Relaxed structures: SrBaRhO4

In SrBaRhO4, a fraction x of the Rh atoms was replaced by Ir. Every composition used one cell of 14 atoms with 2 of these sites, and the atoms and the lattice relaxed.

SrBaIrO4 (I4mm), spin-polarized, relaxed in PBEsol (VASP):
{"group": "I4mm", "cell": {"a": 3.952, "c": 12.96}, "sites": [["Ba", "2a", 0, 0, 0.6495], ["Ir", "2a", 0, 0, 0.0027], ["O", "2a", 0, 0, 0.1633], ["O", "2a", 0, 0, 0.8448], ["O", "4b", 0, 0.5, 0.4908], ["Sr", "2a", 0, 0, 0.3582]]}
